Relaxed structures: Fe3AlSiGe

The Ge and Si atoms of Fe3AlSiGe were arranged in different patterns on the sites that they share. All patterns used one cell of 12 atoms with 4 of these sites, and the atoms and the lattice relaxed.

Fe3AlSiGe (P4/mmm), relaxed in r2SCAN (VASP):
{"group": "P4/mmm", "cell": {"a": 3.967, "c": 8.392}, "sites": [["Al", "1b", 0, 0, 0.5], ["Al", "1d", 0.5, 0.5, 0.5], ["Fe", "2f", 0, 0.5, 0], ["Fe", "4i", 0, 0.5, 0.3234], ["Ge", "2h", 0.5, 0.5, 0.1697], ["Si", "2g", 0, 0, 0.1696]]}

Fe3AlSiGe (P4/mmm), relaxed in PBEsol (GPAW):
{"group": "P4/mmm", "cell": {"a": 3.982, "c": 8.43}, "sites": [["Al", "1b", 0, 0, 0.5], ["Al", "1d", 0.5, 0.5, 0.5], ["Fe", "2f", 0, 0.5, 0], ["Fe", "4i", 0, 0.5, 0.3231], ["Ge", "2h", 0.5, 0.5, 0.1693], ["Si", "2g", 0, 0, 0.1694]]}

Fe3AlSiGe (P4/nmm), relaxed in PBEsol (GPAW):
{"group": "P4/nmm", "origin": 2, "cell": {"a": 3.982, "c": 8.429}, "sites": [["Al", "2c", 0.25, 0.25, 0.5016], ["Fe", "2a", 0.25, 0.75, 0], ["Fe", "4f", 0.25, 0.75, 0.3232], ["Ge", "2c", 0.25, 0.25, 0.1677], ["Si", "2c", 0.25, 0.25, 0.8286]]}

Fe3AlSiGe (P4mm), relaxed in r2SCAN (VASP):
{"group": "P4mm", "cell": {"a": 2.803, "c": 8.404}, "sites": [["Al", "1b", 0.5, 0.5, 0.504], ["Fe", "1a", 0, 0, 0.3265], ["Fe", "1a", 0, 0, 0.6792], ["Fe", "1a", 0, 0, 0.9943], ["Ge", "1b", 0.5, 0.5, 0.1677], ["Si", "1b", 0.5, 0.5, 0.8282]]}

Fe3AlSiGe (P4mm), relaxed in PBEsol (GPAW):
{"group": "P4mm", "cell": {"a": 2.814, "c": 8.443}, "sites": [["Al", "1b", 0.5, 0.5, 0.5038], ["Fe", "1a", 0, 0, 0.3264], ["Fe", "1a", 0, 0, 0.6795], ["Fe", "1a", 0, 0, 0.9942], ["Ge", "1b", 0.5, 0.5, 0.1675], ["Si", "1b", 0.5, 0.5, 0.8286]]}
